Relaxed structures: Cu2InAlO4

One point defect at a time was put into Cu2InAlO4: Al vacancy; In vacancy; In interstitial. The perfect cell has 32 atoms. Its lattice was held, and the atoms relaxed.

A neutral Al vacancy in Cu2InAlO4 (Pmma), 32-atom cell, spin-polarized, relaxed in r2SCAN:
{"group": "C2/m", "cell": {"a": 10.831, "b": 6.112, "c": 11.401, "beta": 90.0}, "sites": [["Al", "2b", 0, 0.5, 0], ["Al", "2c", 0, 0, 0.5], ["Al", "2d", 0, 0.5, 0.5], ["Cu", "4i", 0.1447, 0.5, 0.2509], ["Cu", "4i", 0.1539, 0, 0.2504], ["Cu", "8j", 0.0702, 0.2807, 0.7499], ["In", "4e", 0.25, 0.25, 0], ["In", "4f", 0.25, 0.25, 0.5], ["O", "4i", 0.1473, 0, 0.4123], ["O", "4i", 0.1485, 0.5, 0.4121], ["O", "4i", 0.1507, 0.5, 0.0942], ["O", "4i", 0.1676, 0, 0.097], ["O", "8j", 0.0704, 0.2512, 0.5878], ["O", "8j", 0.0775, 0.2909, 0.9036]]}

A neutral Al vacancy in Cu2InAlO4 (Pmma), 32-atom cell, spin-polarized, relaxed in PBEsol:
{"group": "C2/m", "cell": {"a": 10.844, "b": 6.116, "c": 11.368, "beta": 90.0}, "sites": [["Al", "2b", 0, 0.5, 0], ["Al", "2c", 0, 0, 0.5], ["Al", "2d", 0, 0.5, 0.5], ["Cu", "4i", 0.1439, 0.5, 0.251], ["Cu", "4i", 0.15, 0, 0.2499], ["Cu", "8j", 0.068, 0.2739, 0.75], ["In", "4e", 0.25, 0.25, 0], ["In", "4f", 0.25, 0.25, 0.5], ["O", "4i", 0.1473, 0, 0.4115], ["O", "4i", 0.1485, 0.5, 0.4119], ["O", "4i", 0.1502, 0.5, 0.094], ["O", "4i", 0.1654, 0, 0.0966], ["O", "8j", 0.0702, 0.2506, 0.5882], ["O", "8j", 0.078, 0.2899, 0.9038]]}

A neutral In vacancy in Cu2InAlO4 (Pmma), 32-atom cell, spin-polarized, relaxed in r2SCAN:
{"group": "C2/m", "cell": {"a": 10.831, "b": 6.112, "c": 11.401, "beta": 90.0}, "sites": [["Al", "4e", 0.25, 0.25, 0], ["Al", "4f", 0.25, 0.25, 0.5], ["Cu", "4i", 0.1835, 0, 0.2504], ["Cu", "4i", 0.1913, 0.5, 0.2452], ["Cu", "8j", 0.1109, 0.2398, 0.754], ["In", "2a", 0, 0, 0], ["In", "2c", 0, 0, 0.5], ["In", "2d", 0, 0.5, 0.5], ["O", "4i", 0.1774, 0, 0.0922], ["O", "4i", 0.1785, 0.5, 0.4102], ["O", "4i", 0.1799, 0, 0.4132], ["O", "4i", 0.1884, 0.5, 0.0894], ["O", "8j", 0.1018, 0.2502, 0.5902], ["O", "8j", 0.1075, 0.2426, 0.9088]]}

A neutral In vacancy in Cu2InAlO4 (Pmma), 32-atom cell, spin-polarized, relaxed in PBEsol:
{"group": "C2/m", "cell": {"a": 10.844, "b": 6.116, "c": 11.368, "beta": 90.0}, "sites": [["Al", "4e", 0.25, 0.25, 0], ["Al", "4f", 0.25, 0.25, 0.5], ["Cu", "4i", 0.1849, 0, 0.2505], ["Cu", "4i", 0.1908, 0.5, 0.2457], ["Cu", "8j", 0.1108, 0.2427, 0.7539], ["In", "2a", 0, 0, 0], ["In", "2c", 0, 0, 0.5], ["In", "2d", 0, 0.5, 0.5], ["O", "4i", 0.1778, 0, 0.0922], ["O", "4i", 0.1788, 0.5, 0.41], ["O", "4i", 0.18, 0, 0.4129], ["O", "4i", 0.1894, 0.5, 0.0896], ["O", "8j", 0.1018, 0.2503, 0.5908], ["O", "8j", 0.1067, 0.2439, 0.909]]}

A neutral In interstitial in Cu2InAlO4 (Pmma), 32-atom cell, relaxed in r2SCAN:
33
Lattice="0 6.1119 0 0 3.056 -5.4155 -11.4011 0 0" pbc="T T T"
Cu -2.658 7.634 -5.035
O -0.694 4.663 -4.774
O -0.795 7.733 -4.813
O -4.793 4.66 -4.717
O -4.616 7.796 -4.693
In -2.67 5.266 -4.214
O -10.258 3.101 -3.897
Cu -8.455 3.078 -3.859
O -10.254 6.222 -3.889
Cu -8.45 6.259 -3.858
O -6.645 3.12 -3.817
O -6.635 6.214 -3.828
Cu -3.459 3.05 -3.646
In -11.365 1.609 -2.83
In -11.2 4.652 -2.796
In -5.659 1.601 -2.715
In -5.661 4.664 -2.716
O -0.856 3.142 -1.664
O -0.896 6.178 -1.696
O -4.622 3.124 -1.561
O -4.629 6.201 -1.624
Cu -2.759 6.211 -1.642
Cu -2.716 3.083 -1.492
O -10.264 1.592 -0.939
Cu -8.469 1.584 -0.907
O -10.241 4.666 -0.884
O -6.668 1.602 -0.83
Cu -8.43 4.672 -0.824
O -6.609 4.66 -0.779
Al -11.234 0.089 -0.111
Al -11.181 3.121 -0.115
Al -5.684 0.099 -0.042
Al -5.697 3.115 -0.027

A neutral In interstitial in Cu2InAlO4 (Pmma), 32-atom cell, relaxed in PBEsol:
33
Lattice="0 6.1159 0 0 3.0579 -5.422 -11.3679 0 0" pbc="T T T"
Cu -2.656 7.654 -5.04
O -0.699 4.662 -4.782
O -0.804 7.734 -4.824
O -4.768 4.659 -4.724
O -4.589 7.793 -4.71
In -2.66 5.298 -4.206
O -10.227 3.096 -3.904
Cu -8.43 3.063 -3.877
O -10.222 6.227 -3.895
Cu -8.424 6.274 -3.873
O -6.628 3.116 -3.824
O -6.616 6.219 -3.827
Cu -3.47 3.076 -3.653
In -11.343 1.607 -2.836
In -11.163 4.653 -2.803
In -5.627 1.604 -2.716
In -5.644 4.662 -2.718
O -0.862 3.144 -1.67
O -0.9 6.177 -1.699
O -4.606 6.202 -1.623
Cu -2.75 6.21 -1.638
O -4.593 3.127 -1.549
Cu -2.708 3.093 -1.495
O -10.235 1.59 -0.943
Cu -8.444 1.585 -0.899
O -10.212 4.667 -0.885
O -6.647 1.605 -0.829
Cu -8.407 4.673 -0.809
O -6.593 4.661 -0.778
Al -11.199 0.087 -0.115
Al -11.148 3.119 -0.119
Al -5.668 0.097 -0.043
Al -5.682 3.117 -0.023
